Relaxed structures: Mg2GeO4

The amount of Cu in Mg2GeO4 was varied, by putting it in place of one Ge atom in cells of 56 and 28 atoms. In each cell the atoms and the lattice relaxed.

Cu substituting for Ge in Mg2GeO4 (Fd-3m), 12.5% Cu, spin-polarized, relaxed in HSE06:
{"group": "P-43m", "cell": {"a": 8.257}, "sites": [["Cu", "1a", 0, 0, 0], ["Ge", "3c", 0, 0.5, 0.5], ["Ge", "4e", 0.2494, 0.2494, 0.7506], ["Mg", "4e", 0.3751, 0.3751, 0.3751], ["Mg", "12i", 0.1252, 0.1252, 0.3765], ["O", "4e", 0.1282, 0.1282, 0.1282], ["O", "4e", 0.3741, 0.3741, 0.6259], ["O", "12i", 0.1246, 0.3757, 0.3757], ["O", "12i", 0.1254, 0.1254, 0.6254]]}

Cu substituting for Ge in Mg2GeO4 (Fd-3m), 12.5% Cu, spin-polarized, relaxed in PBEsol:
{"group": "P-43m", "cell": {"a": 8.278}, "sites": [["Cu", "1a", 0, 0, 0], ["Ge", "3c", 0, 0.5, 0.5], ["Ge", "4e", 0.2492, 0.2492, 0.7508], ["Mg", "4e", 0.3751, 0.3751, 0.3751], ["Mg", "12i", 0.1253, 0.1253, 0.376], ["O", "4e", 0.1291, 0.1291, 0.1291], ["O", "4e", 0.3745, 0.3745, 0.6255], ["O", "12i", 0.1249, 0.1249, 0.625], ["O", "12i", 0.1253, 0.3755, 0.3755]]}

Cu substituting for Ge in Mg2GeO4 (Fd-3m), 12.5% Cu, spin-polarized, relaxed in r2SCAN:
{"group": "P-43m", "cell": {"a": 8.259}, "sites": [["Cu", "1a", 0, 0, 0], ["Ge", "3c", 0, 0.5, 0.5], ["Ge", "4e", 0.2493, 0.2493, 0.7507], ["Mg", "4e", 0.3751, 0.3751, 0.3751], ["Mg", "12i", 0.1252, 0.1252, 0.3762], ["O", "4e", 0.1289, 0.1289, 0.1289], ["O", "4e", 0.3743, 0.3743, 0.6257], ["O", "12i", 0.1249, 0.3757, 0.3757], ["O", "12i", 0.1251, 0.1251, 0.6253]]}

Cu substituting for Ge in Mg2GeO4 (Fd-3m), 12.5% Cu, spin-polarized, relaxed in r2SCAN+rVV10:
{"group": "P-43m", "cell": {"a": 8.239}, "sites": [["Cu", "1a", 0, 0, 0], ["Ge", "3c", 0, 0.5, 0.5], ["Ge", "4e", 0.2493, 0.2493, 0.7507], ["Mg", "4e", 0.3751, 0.3751, 0.3751], ["Mg", "12i", 0.1252, 0.1252, 0.3762], ["O", "4e", 0.1288, 0.1288, 0.1288], ["O", "4e", 0.3744, 0.3744, 0.6256], ["O", "12i", 0.125, 0.125, 0.6251], ["O", "12i", 0.125, 0.3755, 0.3755]]}

Cu substituting for Ge in Mg2GeO4 (Fd-3m), 12.5% Cu, spin-polarized, relaxed in HISS:
{"group": "P-43m", "cell": {"a": 8.219}, "sites": [["Cu", "1a", 0, 0, 0], ["Ge", "3c", 0, 0.5, 0.5], ["Ge", "4e", 0.2494, 0.2494, 0.7506], ["Mg", "4e", 0.3751, 0.3751, 0.3751], ["Mg", "12i", 0.1251, 0.1251, 0.3767], ["O", "4e", 0.1279, 0.1279, 0.1279], ["O", "4e", 0.3738, 0.3738, 0.6262], ["O", "12i", 0.1242, 0.376, 0.376], ["O", "12i", 0.1258, 0.1258, 0.6259]]}

Cu substituting for Ge in Mg2GeO4 (Fd-3m), 25% Cu, spin-polarized, relaxed in HSE06:
{"group": "P-4m2", "cell": {"a": 5.845, "c": 8.268}, "sites": [["Cu", "1a", 0, 0, 0], ["Ge", "1c", 0.5, 0.5, 0.5], ["Ge", "2g", 0, 0.5, 0.2489], ["Mg", "4j", 0, 0.2501, 0.6233], ["Mg", "4k", 0.2527, 0.5, 0.8747], ["O", "4j", 0, 0.2516, 0.3742], ["O", "4j", 0, 0.2559, 0.8715], ["O", "4k", 0.2492, 0.5, 0.1253], ["O", "4k", 0.2512, 0.5, 0.624]]}

Cu substituting for Ge in Mg2GeO4 (Fd-3m), 25% Cu, spin-polarized, relaxed in PBEsol:
{"group": "P-4m2", "cell": {"a": 5.862, "c": 8.288}, "sites": [["Cu", "1a", 0, 0, 0], ["Ge", "1c", 0.5, 0.5, 0.5], ["Ge", "2g", 0, 0.5, 0.2483], ["Mg", "4j", 0, 0.2505, 0.6239], ["Mg", "4k", 0.2514, 0.5, 0.8744], ["O", "4j", 0, 0.2506, 0.3744], ["O", "4j", 0, 0.2577, 0.8705], ["O", "4k", 0.2503, 0.5, 0.6239], ["O", "4k", 0.2504, 0.5, 0.1247]]}

Cu substituting for Ge in Mg2GeO4 (Fd-3m), 25% Cu, spin-polarized, relaxed in r2SCAN:
{"group": "P-4m2", "cell": {"a": 5.847, "c": 8.27}, "sites": [["Cu", "1a", 0, 0, 0], ["Ge", "1c", 0.5, 0.5, 0.5], ["Ge", "2g", 0, 0.5, 0.2485], ["Mg", "4j", 0, 0.2503, 0.6236], ["Mg", "4k", 0.252, 0.5, 0.8745], ["O", "4j", 0, 0.2511, 0.3743], ["O", "4j", 0, 0.2571, 0.8707], ["O", "4k", 0.2497, 0.5, 0.125], ["O", "4k", 0.2509, 0.5, 0.6238]]}

Cu substituting for Ge in Mg2GeO4 (Fd-3m), 25% Cu, spin-polarized, relaxed in r2SCAN+rVV10:
{"group": "P-4m2", "cell": {"a": 5.833, "c": 8.251}, "sites": [["Cu", "1a", 0, 0, 0], ["Ge", "1c", 0.5, 0.5, 0.5], ["Ge", "2g", 0, 0.5, 0.2485], ["Mg", "4j", 0, 0.2503, 0.6236], ["Mg", "4k", 0.252, 0.5, 0.8745], ["O", "4j", 0, 0.2509, 0.3744], ["O", "4j", 0, 0.257, 0.8708], ["O", "4k", 0.2499, 0.5, 0.1249], ["O", "4k", 0.2506, 0.5, 0.624]]}

Cu substituting for Ge in Mg2GeO4 (Fd-3m), 25% Cu, spin-polarized, relaxed in HISS:
{"group": "P-4m2", "cell": {"a": 5.818, "c": 8.23}, "sites": [["Cu", "1a", 0, 0, 0], ["Ge", "1c", 0.5, 0.5, 0.5], ["Ge", "2g", 0, 0.5, 0.2488], ["Mg", "4j", 0, 0.2501, 0.6232], ["Mg", "4k", 0.2532, 0.5, 0.8748], ["O", "4j", 0, 0.2523, 0.3737], ["O", "4j", 0, 0.2558, 0.8719], ["O", "4k", 0.2485, 0.5, 0.1257], ["O", "4k", 0.252, 0.5, 0.6237]]}
